Crystal record: W5MoSi2 (P-4m2)

This crystal was modelled from V5MoSi2 (P-4m2) by replacing V by W.

How was it computed?
r2SCAN: meta-GGA DFT (our DFT code), gave the structure
PBEsol: plane-wave DFT (our DFT code), relaxed for itself

Computing times, on virtual CPUs of a shared AMD EPYC server
Method | k-points | One run
r2SCAN (our DFT code) | 8×8×8 | 82 s on 1 CPU
PBEsol (our DFT code) | 8×8×8 | 48 s on 1 CPU
OFR2 (VASP) | 8×8×8 | not given
r2SCAN+SOC (our DFT code) | 8×8×8 | 62 s on 2 CPUs
HSE06 (our DFT code) | 7×7×7 | 75 s on 6 CPUs
HSE12s+SOC (our DFT code) | 7×7×7 | 3 min on 16 CPUs
PBEsol+DMFT (w2dynamics) | 8×8×8 | not given
One run is the wall time to compute the 8-atom cell from scratch, at fixed geometry with those k-points, plus any analysis of its bands, orbitals and charges, which differs between methods. DMFT's k-points and times are for primitive cells, which can have fewer atoms, and one run covers its bands and all the iterations of its loop.

The resistivity is only the part that phonons cause in a perfect, ordered crystal, by the Boltzmann equation with harmonic phonons and no thermal expansion. In tests, half of 74 compounds measured 1.1 to 2 times r2SCAN's value, or 1.2 to 2.1 times PBEsol's, in part from their defects. A quarter measured more, carbides often several times as much, and a few about a third less than was computed. Spin-orbit coupling is left out, and can matter with W: in tests with Ta, W, Re, Ir and Pt, leaving it out put the resistivity 4 to 36% low. The mean over directions is the inverse of the mean conductivity, and is near a polycrystal's value.

Where are the atoms?
The crystal is tetragonal (P-4m2). Its primitive cell in POSCAR format:
W5MoSi2
1.0
4.9197 0 0
0 4.9197 0
0 0 4.8869
Si W Mo
2 5 1
Direct
0 0.5 0.7481
0.5 0 0.2519
0 0 0
0.2499 0.5 0.2489
0.5 0.7501 0.7511
0.7501 0.5 0.2489
0.5 0.2499 0.7511
0 0 0.5

What is known of its stability?
At 0 K, r2SCAN finds no imaginary vibration in a supercell of 216 atoms.

What does the calculation predict?
Property | Method and value
Formation energy (eV/atom) | r2SCAN gives −0.102, PBEsol gives −0.153
Volume per atom (Å³) | r2SCAN gives 14.78, PBEsol gives 14.64
Resistivity from phonons at 300 K (mean over directions), in μΩ cm | r2SCAN gives 14.0, PBEsol gives 13.8
Bulk modulus (GPa) | PBEsol gives 292

It has no band gap in r2SCAN, and the states at the Fermi level are mainly W d. It has none in HSE06 or HSE12s+SOC either. Dynamical mean-field theory (PBEsol+DMFT in w2dynamics; U = 3.2 eV and J = 0.53 eV on Mo d) describes the paramagnet at 600 K. Such results depend on U and J. The paramagnet is a Fermi liquid. It has a mass enhancement of 1.0 and no large unscreened d moment.